Computed properties of Ti2VC2 (C2/m)

The starting structure is a calculated one from the Alexandria database (agm005830180).

Method
We optimised the atoms and lattice with plane-wave r2SCAN in our DFT code, keeping the symmetry. We then ran the hybrid HSE06 (our DFT code) on the result. For comparison we relaxed it with PBEsol (our DFT code) and the machine-learned potential PET-OMAD-S.

Computing times, on virtual CPUs of a shared AMD EPYC server
Method | k-points | One run
r2SCAN (our DFT code) | 9×9×6 | 1.7 min on 1 CPU
r2SCAN (VASP) | 9×9×6 | not given
PBEsol (our DFT code) | 9×9×6 | 60 s on 1 CPU
r2SCAN (our DFT code, second run) | 9×9×6 | 59 s on 1 CPU
HSE06 (our DFT code) | 9×9×6 | 2.6 min on 8 CPUs
PET-OMAD-S | n/a | under 1 s on 1 CPU
PBEsol+DMFT (w2dynamics) | 8×8×6 | not given
One run is the wall time to compute the 10-atom cell from scratch, at fixed geometry with those k-points, plus any analysis of its bands, orbitals and charges, which differs between methods. DMFT's k-points and times are for primitive cells, which can have fewer atoms, and one run covers its bands and all the iterations of its loop.

The formation energy's elemental references include diamond-cubic C. HSE06 tends to make a metal's bands too wide and its moments too large, so a GGA is often nearer to measurement. The density of states is a broadened average over interpolated bands, and can be 20% or more from the value at the Fermi level itself.

Structure
The crystal is monoclinic (C2/m). Its primitive cell in extended XYZ format, in Å:
10
Lattice="4.7939 -2.1725 -0.0175 4.7939 2.1725 -0.0175 -2.1992 0 5.5327" pbc="T T T"
C 1.438 0 0.485
C 5.951 0 5.012
C 3.127 0 4.074
C 4.261 0 1.424
Ti -0.406 0 1.371
Ti 7.794 0 4.127
Ti 1.173 0 5.058
Ti 6.216 0 0.44
V 2.45 0 2.217
V 4.939 0 3.281

Stability
At 0 K, PBEsol finds no imaginary vibration at the zone centre.

Properties
Property | Method and value
Formation energy (eV/atom) | r2SCAN gives −0.809, PBEsol gives −0.726, PET-OMAD-S gives −0.743
Volume per atom (Å³) | r2SCAN gives 11.51, PBEsol gives 11.24, PET-OMAD-S gives 11.24
Bulk modulus (GPa) | PBEsol gives 204, PET-OMAD-S gives 192
Density of states at E_F (states/eV per atom) | r2SCAN gives 0.57, HSE06 gives 0.39, PBEsol gives 0.60
Shear modulus (GPa) | PBEsol gives 121, PET-OMAD-S gives 108
Debye temperature from elasticity (K) | PBEsol gives 724, PET-OMAD-S gives 684

It has no band gap in r2SCAN, and the states at the Fermi level are mainly V d and Ti d. It has none in HSE06 either. Dynamical mean-field theory (PBEsol+DMFT in w2dynamics; U = 3.7 eV and J = 0.57 eV on Ti d; U = 4.9 eV and J = 0.64 eV on V d) describes the paramagnet at 600 K. Such results depend on U and J. The paramagnet is a Fermi liquid. It has a mass enhancement of 1.2 and no large unscreened d moment.